Crystal record: C14H10In2Cl4O4 (P-1)

C14H10In2Cl4O4 was modelled from C14H10Al2Cl4O4 (P-1) by replacing Al by In.

r2SCAN+D3(BJ): meta-GGA DFT, gave the structure
HSE06+D3(BJ): hybrid DFT, relaxed for itself

Computing times, on virtual CPUs of a shared AMD EPYC server
Method | k-points | One run
r2SCAN+D3(BJ) | 4×3×3 | 1.8 min on 1 CPU
r2SCAN+D4 | 4×3×3 | 61 s on 1 CPU
DD-RSH-CAM+SOC | 2×2×2 | 5.2 min on 4 CPUs
HSE06+D3(BJ) | 3×3×3 | 2.8 min on 2 CPUs
One run is the wall time to compute the 34-atom cell from scratch, at fixed geometry with those k-points, plus any analysis of its bands, orbitals and charges, which differs between methods. One run of DD-RSH-CAM+SOC leaves out the run for its permittivity. Semilocal runs correct the energies, forces and stresses of HSE06+D3(BJ) for a coarse k-mesh, and a single run's time leaves them out.

An atom moved by 1.4 Å as the cell relaxed, so its bonds may not be those that it was built with. The cell's proportions changed by 65% as it relaxed. To within 0.02 Å, the relaxed crystal has the higher symmetry C2/c. In a test of crystals so near a higher symmetry, about one in twenty had stopped over 1 meV per atom short of its minimum. The formation energy's elemental references include diamond-cubic C. HSE06+D3(BJ): In tests on layered crystals, this functional made a layer's own lattice about 1% too small, and put the layers about 3% too close. The HSE06+D3(BJ) k-mesh is coarse, which can put its gap about 0.05 eV off.

Property | Method and value
Band gap (eV) | r2SCAN+D3(BJ) gives 3.50, HSE06+D3(BJ) gives 4.36
Formation energy (eV/atom) | r2SCAN+D3(BJ) gives −0.525, HSE06+D3(BJ) gives −0.464
Volume per atom (Å³) | r2SCAN+D3(BJ) gives 12.86, HSE06+D3(BJ) gives 12.98

In r2SCAN+D3(BJ) the gap is nearly direct; the valence edge is mainly C p. The hybrid DD-RSH-CAM+SOC in a DFT program disagrees on the band gap, giving 5.77 eV. The machine-learned potential MACE-MPA-0+D3(BJ) has no result, as it relaxes the parent to another structure.

At 0 K, r2SCAN+D3(BJ) finds no imaginary vibration at the zone centre.

Triclinic, P-1 (No. 2), with a = 6.734 Å, b = 8.696 Å, c = 8.699 Å, α = 107.5°, β = 104.9°, γ = 104.9°
H 2i (0.598, 0.400, 0.384), 2i (0.594, 0.227, 0.563), 2i (0.750, 0.006, 0.494), 2i (0.095, 0.064, 0.727), 2i (0.902, 0.115, 0.100)
C 2i (0.250, 0.372, 0.128), 2i (0.250, 0.269, 0.231), 2i (0.446, 0.298, 0.360), 2i (0.444, 0.201, 0.461), 2i (0.250, 0.071, 0.429), 2i (0.055, 0.039, 0.298), 2i (0.053, 0.140, 0.202)
O 2i (0.426, 0.457, 0.114), 2i (0.074, 0.385, 0.043)
In 2i (0.750, 0.435, 0.065)
Cl 2i (0.049, 0.390, 0.643), 2i (0.451, 0.857, 0.111)